Relaxed structures: BeZnI4

In BeZnI4, one I atom in 24 was replaced by S, Se or Te. All runs used one cell of 36 atoms, in which the atoms and the lattice relaxed.

BeZnI4 (C2), relaxed in HSE06+D3 (VASP):
{"group": "C2", "cell": {"a": 13.159, "b": 6.426, "c": 6.279, "beta": 118.47}, "sites": [["Be", "2a", 0, 0.5, 0], ["I", "4c", 0.1184, 0.7262, 0.3379], ["I", "4c", 0.1185, 0.2738, 0.8989], ["Zn", "2a", 0, 0, 0]]}

BeZnI4 (C2), relaxed in rVV10 (our DFT code) (doubtful: it relaxed to a cell whose proportions differ from the given one's by over 8%):
{"group": "C2", "cell": {"a": 12.672, "b": 6.414, "c": 6.003, "beta": 118.27}, "sites": [["Be", "2a", 0, 0.5, 0], ["I", "4c", 0.1253, 0.7259, 0.3605], ["I", "4c", 0.1253, 0.2742, 0.8901], ["Zn", "2a", 0, 0, 0]]}

BeZnI4 (started in C2), relaxed in r2SCAN+D3(BJ) (our DFT code):
{"group": "I222", "cell": {"a": 6.104, "b": 6.341, "c": 11.347}, "sites": [["Be", "2a", 0, 0, 0], ["I", "8k", 0.2278, 0.2284, 0.8781], ["Zn", "2d", 0, 0.5, 0]]}

S substituting for I in BeZnI4 (C2), 1 in 24, spin-polarized, relaxed in HSE06+D3 (VASP):
36
Lattice="9.5622 -3.012 5.9303 -9.5592 -2.9935 5.9352 0.0117 -12.0938 -0.0498" pbc="T T T"
Zn -0.024 -6.077 0.05
I -1.736 -10.707 1.291
I 1.76 -7.422 1.434
I -1.824 -4.728 1.397
I 1.759 -1.282 1.381
I 5.047 -13.671 4.321
I -1.503 -13.619 4.315
I 1.434 -4.247 4.418
I -4.921 -10.439 4.54
I -4.909 -4.322 4.538
I -1.231 -7.962 4.551
I 4.755 -7.877 4.595
S 1.355 -10.527 5.019
Be 0.014 -14.896 5.681
Zn 3.223 -14.943 5.674
Be 6.398 -15.056 5.798
Zn -3.157 -14.988 5.823
Be -6.344 -15.03 5.858
Zn -3.106 -9.158 5.938
Zn 3.047 -9.311 6.008
Be -6.343 -9.072 5.952
Be 6.297 -9.148 5.962
Be 0.121 -9.303 6.12
I 1.492 -13.365 6.912
I 4.838 -4.254 7.207
I -1.319 -4.152 7.245
I -4.903 -13.667 7.252
I -4.844 -7.711 7.283
I 4.922 -10.542 7.388
I -1.493 -10.531 7.478
I 1.45 -7.772 7.478
I 1.77 -16.685 10.38
I -1.757 -13.444 10.503
I 1.739 -10.724 10.529
I -1.729 -7.374 10.452
Zn 0.024 -18.065 11.765

S substituting for I in BeZnI4 (C2), 1 in 24, spin-polarized, relaxed in rVV10 (our DFT code) (doubtful: it relaxed to a cell whose proportions differ from the given one's by over 8%):
36
Lattice="9.5718 -2.892 5.6601 -9.5674 -2.8712 5.6642 0.0136 -11.6452 -0.0674" pbc="T T T"
Zn -0.023 -5.888 0.068
I -1.745 -10.221 1.322
I -1.812 -4.482 1.432
I 1.761 -1.257 1.433
I 1.76 -7.284 1.465
I -1.467 -13.075 4.061
I 5.032 -13.112 4.061
I -4.929 -10.104 4.226
I -1.291 -7.457 4.235
I -4.94 -4.242 4.244
I 1.447 -4.24 4.168
I 4.818 -7.422 4.27
S 1.327 -10.105 4.607
Be 0.02 -14.422 5.438
Zn 3.225 -2.819 5.503
Zn -3.155 -14.482 5.554
Be -6.343 -14.439 5.574
Zn 3.035 -8.928 5.591
Zn -3.125 -8.749 5.636
Be 6.403 -2.864 5.613
Be 0.143 -8.888 5.749
Be 6.311 -8.768 5.665
Be -6.358 -8.747 5.69
I 1.499 -12.865 6.718
I -4.877 -13.07 6.987
I -1.337 -4.162 7.017
I 4.886 -4.217 7.007
I -1.474 -10.163 7.144
I 4.888 -10.174 7.07
I -4.885 -7.344 7.058
I 1.471 -7.34 7.15
I 1.779 -15.936 9.791
I -1.757 -12.996 9.911
I -1.713 -7.158 9.902
I 1.73 -10.239 9.986
Zn 0.029 -17.339 11.214

S substituting for I in BeZnI4 (C2), 1 in 24, spin-polarized, relaxed in r2SCAN+D3(BJ) (our DFT code):
36
Lattice="9.4488 -2.9368 5.7914 -9.4446 -2.9176 5.7949 0.0123 -11.8018 -0.0549" pbc="T T T"
Zn -0.019 -5.945 0.051
I -1.708 -10.402 1.311
I 1.727 -7.314 1.439
I -1.774 -4.575 1.413
I 1.721 -1.272 1.404
I -1.482 -13.271 4.193
I 4.956 -13.314 4.193
I 1.435 -4.234 4.291
I -4.839 -10.22 4.376
I -1.253 -7.658 4.394
I 4.712 -7.603 4.431
I -4.851 -4.259 4.383
S 1.342 -10.258 4.821
Be 0.013 -14.587 5.559
Zn 3.187 -14.627 5.556
Be -6.268 -14.653 5.716
Zn -3.12 -14.654 5.69
Be 6.323 -14.699 5.673
Zn 3.006 -9.059 5.812
Be -6.267 -8.862 5.81
Zn -3.073 -8.903 5.783
Be 6.23 -8.906 5.809
Be 0.128 -9.039 5.939
I 1.489 -13.045 6.816
I -4.816 -13.294 7.121
I 4.784 -4.218 7.104
I -1.329 -4.149 7.124
I 4.835 -10.3 7.228
I -4.788 -7.485 7.165
I -1.478 -10.288 7.309
I 1.46 -7.5 7.31
I 1.734 -16.216 10.087
I -1.719 -13.15 10.198
I 1.706 -10.424 10.239
I -1.689 -7.227 10.167
Zn 0.023 -17.607 11.487

Se substituting for I in BeZnI4 (C2), 1 in 24, spin-polarized, relaxed in HSE06+D3 (VASP):
36
Lattice="9.5869 -3.0246 5.8892 -9.5796 -3.0087 5.8852 0.0101 -12.1698 -0.0593" pbc="T T T"
Zn -0.015 -6.118 0.037
I -1.748 -10.782 1.294
I 1.763 -7.471 1.421
I -1.799 -4.755 1.387
I 1.754 -1.305 1.381
I 5.042 -13.768 4.302
I -1.507 -13.737 4.299
I 1.434 -4.289 4.397
I -4.927 -10.498 4.498
I -1.291 -7.929 4.503
I 4.83 -7.877 4.539
I -4.927 -4.344 4.506
Se 1.373 -10.609 4.804
Zn 3.224 -15.066 5.644
Be 0.008 -15.025 5.66
Be 6.408 -15.15 5.764
Be -6.367 -15.131 5.813
Zn -3.175 -15.102 5.798
Zn 3.099 -9.32 5.912
Zn -3.129 -9.186 5.886
Be 6.34 -9.178 5.91
Be -6.358 -9.129 5.898
Be 0.093 -9.282 6.017
I 1.487 -13.513 6.901
I -4.926 -13.767 7.21
I -4.875 -7.759 7.238
I 4.863 -4.289 7.179
I -1.341 -4.208 7.217
I 4.947 -10.563 7.324
I -1.474 -10.544 7.394
I 1.472 -7.801 7.368
I 1.771 -16.793 10.303
I -1.748 -13.512 10.404
I 1.756 -10.795 10.426
I -1.731 -7.398 10.374
Zn 0.02 -18.173 11.686

Se substituting for I in BeZnI4 (C2), 1 in 24, spin-polarized, relaxed in rVV10 (our DFT code) (doubtful: it relaxed to a cell whose proportions differ from the given one's by over 8%):
36
Lattice="9.5905 -2.9024 5.6389 -9.5861 -2.8874 5.6396 0.0099 -11.7032 -0.0695" pbc="T T T"
Zn -0.02 -5.919 0.062
I -1.742 -10.276 1.325
I -1.791 -4.491 1.421
I 1.758 -1.297 1.403
I 1.758 -7.32 1.466
I -1.484 -13.153 4.058
I 5.03 -13.173 4.062
I -4.937 -10.159 4.218
I -1.34 -7.453 4.227
I 4.87 -7.433 4.25
I -4.945 -4.263 4.224
I 1.445 -4.257 4.162
Se 1.343 -10.216 4.442
Be 0.009 -14.501 5.43
Zn -3.176 -14.561 5.549
Be 6.425 -14.574 5.533
Be -6.364 -14.527 5.546
Zn 3.23 -2.84 5.495
Zn 3.081 -8.951 5.554
Zn -3.149 -8.782 5.626
Be 6.342 -8.794 5.646
Be 0.103 -8.886 5.703
Be -6.374 -8.797 5.667
I 1.493 -12.949 6.708
I -4.911 -13.154 6.971
I -4.918 -7.38 7.038
I -1.348 -4.181 7.007
I 4.903 -4.23 6.993
I -1.474 -10.188 7.114
I 4.923 -10.197 7.056
I 1.478 -7.386 7.095
I 1.78 -16.025 9.749
I -1.757 -13.057 9.871
I 1.738 -10.307 9.93
I -1.724 -7.177 9.857
Zn 0.024 -17.427 11.165

Se substituting for I in BeZnI4 (C2), 1 in 24, spin-polarized, relaxed in r2SCAN+D3(BJ) (our DFT code):
36
Lattice="9.4694 -2.9509 5.7524 -9.4631 -2.9388 5.7483 0.0079 -11.8847 -0.0603" pbc="T T T"
Zn -0.014 -5.992 0.046
I -1.711 -10.481 1.31
I 1.726 -7.366 1.438
I -1.755 -4.602 1.403
I 1.716 -1.299 1.385
I -1.491 -13.389 4.175
I 4.949 -13.409 4.181
I -4.85 -10.29 4.346
I -4.863 -4.291 4.345
I 1.439 -4.264 4.276
I -1.312 -7.65 4.357
I 4.773 -7.618 4.386
Se 1.359 -10.361 4.618
Be 0.005 -14.709 5.542
Zn 3.186 -14.742 5.541
Be 6.332 -14.797 5.641
Be -6.291 -14.769 5.665
Zn -3.14 -14.774 5.658
Zn 3.052 -9.086 5.736
Zn -3.098 -8.946 5.745
Be 0.094 -9.041 5.849
Be -6.283 -8.928 5.768
Be 6.264 -8.947 5.767
I 1.48 -13.182 6.809
I -4.845 -13.405 7.074
I -4.82 -7.539 7.127
I -1.35 -4.193 7.095
I 4.81 -4.247 7.077
I -1.467 -10.327 7.236
I 4.859 -10.337 7.178
I 1.469 -7.552 7.22
I 1.735 -16.337 10.004
I -1.715 -13.233 10.114
I -1.696 -7.258 10.085
I 1.715 -10.507 10.151
Zn 0.017 -17.726 11.397

Te substituting for I in BeZnI4 (C2), 1 in 24, spin-polarized, relaxed in HSE06+D3 (VASP):
36
Lattice="9.6229 -3.0409 5.8338 -9.6227 -3.0463 5.8301 -0.0033 -12.313 -0.0761" pbc="T T T"
Zn -0.011 -6.189 0.015
I -1.751 -10.924 1.277
I 1.751 -1.372 1.311
I 1.759 -7.552 1.404
I -1.765 -4.794 1.368
I -1.516 -13.93 4.287
I 5.009 -13.922 4.299
I -4.945 -4.394 4.431
I 1.444 -4.337 4.399
Te 1.389 -10.777 4.511
I -4.949 -10.608 4.461
I -1.391 -7.913 4.468
I 4.912 -7.897 4.481
Zn 3.215 -15.258 5.648
Zn -3.216 -15.313 5.736
Be 6.415 -15.31 5.715
Be -0.013 -15.24 5.651
Zn 3.161 -9.382 5.799
Be -6.401 -9.239 5.836
Zn -3.18 -9.245 5.839
Be 6.391 -9.229 5.849
Be -6.413 -3.028 5.795
Be 0.031 -9.301 5.9
I 1.457 -13.76 6.932
I -4.986 -13.977 7.128
I 1.481 -7.888 7.238
I -4.95 -7.847 7.189
I -1.386 -4.289 7.182
I 4.913 -4.327 7.158
I -1.485 -10.6 7.303
I 4.992 -10.606 7.262
I 1.758 -16.998 10.175
I -1.764 -13.637 10.293
I 1.757 -10.931 10.289
I -1.768 -7.439 10.257
Zn -0.001 -6.065 11.619

Te substituting for I in BeZnI4 (C2), 1 in 24, spin-polarized, relaxed in rVV10 (our DFT code) (doubtful: it relaxed to a cell whose proportions differ from the given one's by over 8%):
36
Lattice="9.6213 -2.9183 5.6124 -9.617 -2.9154 5.6066 0.0019 -11.8122 -0.0796" pbc="T T T"
Zn -0.011 -5.967 0.032
I -1.744 -10.388 1.315
I 1.748 -1.399 1.32
I -1.752 -4.508 1.395
I 1.757 -7.37 1.454
I -1.5 -13.292 4.061
I 5.008 -13.288 4.072
Te 1.378 -10.36 4.206
I -4.942 -10.257 4.208
I 4.944 -7.457 4.223
I -1.416 -7.445 4.22
I -4.946 -4.3 4.185
I 1.442 -4.287 4.167
Be -0.008 -14.651 5.434
Be -6.404 -14.702 5.488
Zn -3.209 -14.706 5.533
Be 6.427 -14.696 5.51
Zn 3.153 -8.99 5.519
Zn 3.228 -2.877 5.51
Be -6.394 -8.879 5.622
Be 0.048 -8.882 5.642
Zn -3.183 -8.837 5.61
Be 6.394 -8.837 5.619
I 1.474 -13.129 6.734
I -4.976 -13.318 6.938
I 4.984 -10.238 7.041
I 1.489 -7.45 7.028
I -4.97 -7.441 7.004
I 4.932 -4.259 6.984
I -1.38 -4.222 7.002
I -1.472 -10.231 7.07
I 1.775 -16.189 9.693
I -1.761 -13.16 9.81
I 1.759 -10.426 9.828
I -1.76 -7.211 9.791
Zn 0.006 -17.602 11.085

Te substituting for I in BeZnI4 (C2), 1 in 24, spin-polarized, relaxed in r2SCAN+D3(BJ) (our DFT code):
36
Lattice="9.5002 -2.9665 5.7136 -9.4966 -2.969 5.706 -0.0014 -12.008 -0.0756" pbc="T T T"
Zn -0.012 -6.051 0.022
I -1.712 -10.608 1.296
I 1.715 -1.383 1.323
I 1.719 -7.432 1.423
I -1.725 -4.632 1.382
I -1.498 -13.553 4.17
I 4.929 -13.549 4.179
Te 1.384 -10.501 4.339
I -4.867 -10.388 4.321
I -1.406 -7.63 4.333
I 4.851 -7.633 4.34
I -4.867 -4.335 4.302
I 1.442 -4.305 4.277
Be -0.008 -14.887 5.541
Zn 3.18 -14.911 5.537
Be -6.327 -14.957 5.6
Zn -3.169 -14.945 5.624
Be 6.339 -14.941 5.605
Zn 3.113 -9.122 5.654
Be -6.317 -9.02 5.717
Zn -3.142 -9 5.71
Be 6.309 -8.993 5.72
Be 0.036 -9.037 5.753
I 1.463 -13.393 6.833
I -4.898 -13.584 7.023
I 4.899 -10.377 7.131
I -4.882 -7.612 7.088
I 1.478 -7.618 7.119
I 4.848 -4.283 7.062
I -1.382 -4.248 7.082
I -1.468 -10.371 7.162
I 1.731 -16.522 9.922
I -1.726 -13.341 10.028
I 1.722 -10.626 10.04
I -1.722 -7.302 10.005
Zn 0.003 -17.916 11.299
